Computed properties of FeAsSiO (P4mm)

FeAsSiO was derived from CrAsSiO (P4/nmm) by replacing Cr by Fe.

We optimised the atoms and lattice with plane-wave r2SCAN in our DFT code, keeping the symmetry. For comparison we relaxed it with PBEsol (our DFT code).

Computing times, on virtual CPUs of a shared Intel Xeon server
Method | k-points | One run
r2SCAN (our DFT code) | 9×9×4 | 4.1 min on 2 CPUs
PBEsol (our DFT code) | 9×9×4 | 3.3 min on 1 CPU
r2SCAN (our DFT code, second run) | 9×9×4 | 2.2 min on 2 CPUs
PBEsol+DMFT (w2dynamics) | 8×8×4 | not given
One run is the wall time to compute the 8-atom cell from scratch, at fixed geometry with those k-points, plus any analysis of its bands, orbitals and charges, which differs between methods. DMFT's k-points and times are for primitive cells, which can have fewer atoms, and one run covers its bands and all the iterations of its loop.

To within 0.02 Å, the relaxed crystal has the higher symmetry P4/nmm. In a test of crystals so near a higher symmetry, about one in twenty had stopped over 1 meV per atom short of its minimum. r2SCAN tends to overstate a metal's moments. The density of states is a broadened average over interpolated bands, and can be 20% or more from the value at the Fermi level itself. Bulk FeAsSiO was computed with one antiparallel order, which can lower its symmetry. At its relaxed geometry under PBEsol, the parallel order ends about 90 meV per magnetic atom lower, so the moment, gap and stability given are not the ground state's. That test may not hold for r2SCAN, which finds much larger moments. A review of the runs doubts the band gap, density of states and formation energy from r2SCAN (our DFT code) and r2SCAN (our DFT code, second run), as the run may have ended in a false, metastable or unconverged electronic or spin state.

data_FeAsSiO
_symmetry_space_group_name_H-M 'P4mm'
_symmetry_Int_Tables_number 99
_cell_length_a 4.105
_cell_length_b 4.105
_cell_length_c 8.192
_cell_angle_alpha 90
_cell_angle_beta 90
_cell_angle_gamma 90
loop_
_atom_site_label
_atom_site_fract_x
_atom_site_fract_y
_atom_site_fract_z
O1 0 0.5 0.4999
Si1 0 0.5 0
Fe1 0.5 0.5 0.5207
Fe2 0 0 0.4792
As1 0.5 0.5 0.8361
As2 0 0 0.164

Formation energy (eV/atom): r2SCAN gives −0.257, PBEsol gives −0.162
Volume per atom (Å³): r2SCAN gives 17.26, PBEsol gives 16.29
Bulk modulus (GPa): PBEsol gives 71
Density of states at E_F (states/eV per atom): r2SCAN gives 0.70, PBEsol gives 0.68

It has no band gap in r2SCAN, and the states at the Fermi level are mainly Fe d. Local-orbital LDA in the program SIESTA disagrees on the density of states at E_F, giving 1.00 states/eV per atom. The machine-learned potential CHGNet 0.3.0 disagrees on the volume per atom, giving 18.94 Å³. The hybrid HSE06 in our DFT code has no result, as its electronic state failed the program's own checks. The hybrid HSE06 in the program VASP has no result, as it failed a test of convergence. Dynamical mean-field theory (PBEsol+DMFT in w2dynamics; U = 7.2 eV and J = 0.82 eV on Fe d; a static U of 2 eV on As p and 8 eV on O p) describes the paramagnet at 600 K. Such results depend on U and J, and some true Mott insulators stay metals. The paramagnet is a bad metal, in which d electrons of Fe scatter too strongly to form quasiparticles, so it has no mass enhancement. It has unscreened d moments of up to 3.7 μB.

At 0 K, r2SCAN finds it unstable in this magnetic order.